Relaxed structures: Li4In3GaSe8

Biaxial strain was applied to Li4In3GaSe8 in the (0001) plane. Positive strain is tensile. The atoms and the rest of the lattice relaxed, so that the only stress is the imposed one.

Li4In3GaSe8 (R3m), -0.5% biaxial strain in the (0001) plane, relaxed in PBE (GPAW):
{"group": "R3m", "cell": {"a": 8.325, "c": 20.913}, "sites": [["Ga", "3a", 0, 0, 0.0074], ["In", "9b", 0.167, 0.334, 0.346], ["Li", "3a", 0, 0, 0.4898], ["Li", "9b", 0.169, 0.338, 0.8214], ["Se", "3a", 0, 0, 0.1187], ["Se", "3a", 0, 0, 0.6206], ["Se", "9b", 0.0113, 0.5057, 0.6218], ["Se", "9b", 0.1669, 0.3338, 0.4652]]}

Li4In3GaSe8 (R3m), +0.5% biaxial strain in the (0001) plane, relaxed in PBE (GPAW):
{"group": "R3m", "cell": {"a": 8.409, "c": 20.765}, "sites": [["Ga", "3a", 0, 0, 0.992], ["In", "9b", 0.0008, 0.5004, 0.988], ["Li", "3a", 0, 0, 0.511], ["Li", "9b", 0.0034, 0.5017, 0.5123], ["Se", "3a", 0, 0, 0.3795], ["Se", "3a", 0, 0, 0.8798], ["Se", "9b", 0.0003, 0.5001, 0.8678], ["Se", "9b", 0.1728, 0.3456, 0.7112]]}

Li4In3GaSe8 (R3m), +1% biaxial strain in the (0001) plane, relaxed in PBE (GPAW):
{"group": "R3m", "cell": {"a": 8.451, "c": 20.692}, "sites": [["Ga", "3a", 0, 0, 0.0082], ["In", "9b", 0.1671, 0.3342, 0.345], ["Li", "3a", 0, 0, 0.4887], ["Li", "9b", 0.1681, 0.3362, 0.8209], ["Se", "3a", 0, 0, 0.1209], ["Se", "3a", 0, 0, 0.6205], ["Se", "9b", 0.0126, 0.5063, 0.6223], ["Se", "9b", 0.1668, 0.3335, 0.4657]]}

Li4In3GaSe8 (R3m), +1% biaxial strain in the (0001) plane, other dimensions held, relaxed in PBE (GPAW):
{"group": "R3m", "cell": {"a": 8.451, "c": 20.839}, "sites": [["Ga", "3a", 0, 0, 0.0084], ["In", "9b", 0.1671, 0.3342, 0.3453], ["Li", "3a", 0, 0, 0.4888], ["Li", "9b", 0.1681, 0.3363, 0.8207], ["Se", "3a", 0, 0, 0.1203], ["Se", "3a", 0, 0, 0.6209], ["Se", "9b", 0.0126, 0.5063, 0.6227], ["Se", "9b", 0.1668, 0.3335, 0.4652]]}
